Magnetic moments of K4Mn2Pt7 (C2/m)

The starting structure is that of Rb4Au7Sn2 (R-3m), with Sn replaced by Mn, Au replaced by Pt, and Rb replaced by K.

Method
VASP relaxed the atoms and the lattice in PBE, with PBE PAW potentials (K_sv, Mn_pv, Pt), a 520 eV cutoff, Gaussian smearing of 0.1 eV and 5×3×5 k-points along the computed cell's own vectors. The spins are collinear and spin–orbit coupling is left out, so no moment has an orbital part. An atom's moment is the part within a sphere round it, so the atoms' moments needn't add up to the cell's. In a test, such moments on V to Ni lay typically 0.2 to 0.4 μB from measured ordered moments. In a test, a search of spin orders like the one below ended with antiparallel spins for three in four known antiferromagnets, and with parallel ones for seven in eight ferromagnets.

Computing times, on virtual CPUs of a shared server
Method | k-points | Work | Runs | Total CPU time
PBE (VASP) | 5×3×5 | 1 cell of 26 atoms, relaxed | 13 | 20 h
A total includes any relaxation, mostly from another method's geometry, and further runs for band edges, spin states, other properties or references, whose cells and meshes can differ.

The relaxed crystal lies within 0.1 Å of the higher symmetry R-3m. In a test of crystals so near a higher symmetry, about one in twenty had stopped over 1 meV per atom short of its minimum. The PBE formation energy is against the pure elements, each relaxed by the same method, and has no fitted corrections. In a test on known compounds, such values lay typically 0.05 eV per atom from measured enthalpies, and over 0.18 in one case of ten. It doesn't show whether the crystal is stable against other compounds.

Structure
The crystal is monoclinic (C2/m). Its 26-atom cell in JSON:
{"lattice_angstrom": [[2.8398, 4.9187, 0.0], [-8.4267, 4.8651, -0.0038], [-0.0122, -3.2721, 10.3181]], "species": ["K", "K", "K", "K", "K", "K", "K", "K", "Mn", "Mn", "Mn", "Mn", "Pt", "Pt", "Pt", "Pt", "Pt", "Pt", "Pt", "Pt", "Pt", "Pt", "Pt", "Pt", "Pt", "Pt"], "fractional": [[0.0295, 0.3444, 0.0591], [0.4705, 0.1556, 0.9409], [0.2882, 0.0969, 0.5763], [0.2118, 0.4031, 0.4237], [0.5295, 0.8444, 0.0591], [0.9705, 0.6556, 0.9409], [0.7882, 0.5969, 0.5763], [0.7118, 0.9031, 0.4237], [0.6953, 0.2305, 0.3906], [0.8047, 0.2695, 0.6094], [0.1953, 0.7305, 0.3906], [0.3047, 0.7695, 0.6094], [0.3501, 0.1183, 0.221], [0.6102, 0.3756, 0.2203], [0.8709, 0.1183, 0.221], [0.6291, 0.3817, 0.779], [0.1499, 0.3817, 0.779], [0.8898, 0.1244, 0.7797], [0.0, 0.0, 0.0], [0.8501, 0.6183, 0.221], [0.1102, 0.8756, 0.2203], [0.3709, 0.6183, 0.221], [0.1291, 0.8817, 0.779], [0.6499, 0.8817, 0.779], [0.3898, 0.6244, 0.7797], [0.5, 0.5, 0.0]]}

Spin moments in μB, in the same order of atoms:
PBE: 0.00 0.00 0.00 0.00 0.00 0.00 0.00 0.00 3.28 −3.28 −3.28 3.28 0.07 0.06 0.07 −0.07 −0.07 −0.06 −0.06 −0.07 −0.06 −0.07 0.07 0.07 0.06 0.06

Results
Net spin moment of the 26-atom cell: PBE gives 0.00 μB
Formation energy: PBE gives −0.009 eV/atom
Volume: PBE gives 21.93 Å³ per atom

In PBE the state given has antiparallel spins that cancel, and no gap or one of under 0.1 eV. Its spins started with sizes of 4 μB on Mn. The cell was doubled to hold this order. The crystal was first relaxed from a start with parallel spins, and two other patterns of signs were then tried at that geometry. The lower lay 298 meV per atom of Mn below the first state, so it was relaxed in its turn and is the one given. The first had parallel spins, with a net moment of 4.93 μB for this cell. An order that wasn't tried may lie lower. The relaxation kept the symmetry of the atoms and their starting spins. Any distortions of under 0.02 Å were then averaged out. The crystal started in the space group R-3m and ended in C2/m. That change may belong to this one state at 0 K, and need not be seen in a sample.